Relaxed structures: SnZnO2

In SnZnO2, every Sn atom was replaced by Cu, Ge, Cd or Pb. Each began in the structure of SnZnO2, and the atoms and the lattice relaxed within its symmetry.

CuZnO2 (P4mm), unstable to distortion according to a learned potential, relaxed in r2SCAN+rVV10 (our DFT code):
{"group": "P4mm", "cell": {"a": 3.823, "c": 3.122}, "sites": [["Cu", "1a", 0, 0, 0.1044], ["O", "2c", 0, 0.5, 0.0291], ["Zn", "1b", 0.5, 0.5, 0.8374]]}

CuZnO2 (P4mm), unstable to distortion according to a learned potential, relaxed in LDA (CP2K):
{"group": "P4mm", "cell": {"a": 3.796, "c": 3.089}, "sites": [["Cu", "1a", 0, 0, 0.12], ["O", "2c", 0, 0.5, 0.0265], ["Zn", "1b", 0.5, 0.5, 0.8269]]}

GeZnO2 (P4mm), unstable to distortion according to a learned potential, relaxed in r2SCAN+rVV10 (our DFT code) (doubtful):
{"group": "P4mm", "cell": {"a": 3.705, "c": 4.182}, "sites": [["Ge", "1a", 0, 0, 0.205], ["O", "2c", 0, 0.5, 0.9849], ["Zn", "1b", 0.5, 0.5, 0.8251]]}

GeZnO2 (P4mm), unstable to distortion according to a learned potential, relaxed in rVV10 (our DFT code):
{"group": "P4mm", "cell": {"a": 3.838, "c": 4.122}, "sites": [["Ge", "1a", 0, 0, 0.2092], ["O", "2c", 0, 0.5, 0.978], ["Zn", "1b", 0.5, 0.5, 0.8348]]}

GeZnO2 (P4mm), unstable to distortion according to a learned potential, relaxed in LDA (CP2K):
{"group": "P4mm", "cell": {"a": 3.702, "c": 4.059}, "sites": [["Ge", "1a", 0, 0, 0.2115], ["O", "2c", 0, 0.5, 0.9828], ["Zn", "1b", 0.5, 0.5, 0.8228]]}

CdZnO2 (P4/mmm), unstable to distortion according to a learned potential, relaxed in r2SCAN+rVV10 (our DFT code):
{"group": "P4/mmm", "cell": {"a": 3.929, "c": 3.06}, "sites": [["Cd", "1a", 0, 0, 0], ["O", "2e", 0, 0.5, 0.5], ["Zn", "1d", 0.5, 0.5, 0.5]]}

CdZnO2 (P4/mmm), unstable to distortion according to a learned potential, relaxed in rVV10 (our DFT code):
{"group": "P4/mmm", "cell": {"a": 4.006, "c": 3.143}, "sites": [["Cd", "1a", 0, 0, 0], ["O", "2e", 0, 0.5, 0.5], ["Zn", "1d", 0.5, 0.5, 0.5]]}

CdZnO2 (P4/mmm), unstable to distortion according to a learned potential, relaxed in LDA (CP2K):
{"group": "P4/mmm", "cell": {"a": 3.911, "c": 3.055}, "sites": [["Cd", "1a", 0, 0, 0], ["O", "2e", 0, 0.5, 0.5], ["Zn", "1d", 0.5, 0.5, 0.5]]}

PbZnO2 (P4mm), relaxed in LDA (CP2K):
{"group": "P4mm", "cell": {"a": 3.917, "c": 4.064}, "sites": [["O", "2c", 0, 0.5, 0.9479], ["Pb", "1a", 0, 0, 0.2484], ["Zn", "1b", 0.5, 0.5, 0.8559]]}

CdZnO2 (P4mm), held on the lattice of SnZnO2, relaxed in r2SCAN+rVV10 (our DFT code) (doubtful):
{"group": "P4mm", "cell": {"a": 3.82, "c": 4.569}, "sites": [["Cd", "1a", 0, 0, 0.1965], ["O", "2c", 0, 0.5, 0.9597], ["Zn", "1b", 0.5, 0.5, 0.8842]]}

CdZnO2 (P4mm), held on the lattice of SnZnO2, relaxed in rVV10 (our DFT code):
{"group": "P4mm", "cell": {"a": 3.92, "c": 4.527}, "sites": [["Cd", "1a", 0, 0, 0.1991], ["O", "2c", 0, 0.5, 0.9606], ["Zn", "1b", 0.5, 0.5, 0.8796]]}

CdZnO2 (P4mm), held on the lattice of SnZnO2, relaxed in LDA (CP2K):
{"group": "P4mm", "cell": {"a": 3.808, "c": 4.445}, "sites": [["Cd", "1a", 0, 0, 0.2049], ["O", "2c", 0, 0.5, 0.9581], ["Zn", "1b", 0.5, 0.5, 0.8789]]}
